Computed properties of Ga4N2AsSb (P-4m2)

The starting structure is that of GaSb (F-43m), with 1/2 of the Sb replaced by N and 1/4 of the Sb replaced by As in one ordered arrangement.

Method
We optimised the atoms and lattice with plane-wave r2SCAN in VASP, keeping the symmetry. We then ran the hybrid HSE06 (VASP) on the result. For comparison we relaxed it with PBEsol (VASP) and MS-B86bl (VASP).

Computing times, on virtual CPUs of a shared Intel Xeon server
Method | k-points | One run
r2SCAN (VASP) | 11×11×4 | not given
PBEsol (VASP) | 11×11×4 | not given
SCAN (GPAW) | 11×11×4 | 5.5 min on 6 CPUs
MS-B86bl (VASP) | 11×11×4 | not given
HSE06 (VASP) | 10×10×4 | not given
One run is the wall time to compute the 8-atom cell from scratch, at fixed geometry with those k-points, plus any analysis of its bands, orbitals and charges, which differs between methods. HSE06 (VASP) takes its exact exchange from every second k-point along each axis.

Optical values are for the mean permittivity over polarisations, from direct transitions, broadened by 0.1 eV or more, and lack excitons, local fields and phonons. They have a k-mesh of their own (20×20×8), which can leave them a few per cent off. Free electrons have Gaussian fillings of 0.2 eV here, and an assumed damping of 0.1 eV. In tests on transparent crystals, the index at 589 nm was typically 11% too high in PBEsol and 6% too high in r2SCAN. In tests on known metals, the reflectance of orange or red light was typically 5 points off, but up to 30 in coloured ones such as copper and gold. In tests on known crystals, the index and extinction at 193 nm were typically 0.1 off, and at times 0.6. HSE06 tends to make a metal's bands too wide and its moments too large, so a GGA is often nearer to measurement. MS-B86bl is a meta-GGA “made simple”, meant for molecules on metals. The density of states is a broadened average over interpolated bands, and can be 20% or more from the value at the Fermi level itself.

Structure
{"space_group": "P-4m2 (No. 115)", "abc_angstrom": [3.641, 3.641, 10.666], "angles": [90, 90, 90], "sites": [["N", "2e", 0, 0, 0.2371], ["Ga", "2g", 0, 0.5, 0.1427], ["Ga", "2g", 0.5, 0, 0.326], ["As", "1b", 0.5, 0.5, 0], ["Sb", "1c", 0.5, 0.5, 0.5]]}

Properties
Property | r2SCAN | HSE06 | PBEsol | MS-B86bl
Formation energy (eV/atom) | −0.063 | n/a | −0.023 | 0.099
Volume per atom (Å³) | 17.67 | n/a | 17.60 | 18.01
Reflectance at 589 nm (%) | 18.0 | n/a | 22.1 | n/a
Refractive index at 589 nm | 2.36 | n/a | 2.62 | n/a
Extinction coefficient at 193 nm | 2.47 | n/a | 2.26 | n/a
Density of states at E_F (states/eV per atom) | 0.22 | 0.13 | 0.26 | 0.25

It has no band gap in r2SCAN. It has none in HSE06 either. With 15×15×5 k-points in place of 11×11×4, r2SCAN gives a reflectance at 589 nm of 20.4% and a refractive index at 589 nm of 2.57. The machine-learned potential SevenNet-l3i5 has no result, as it relaxes the parent to another structure.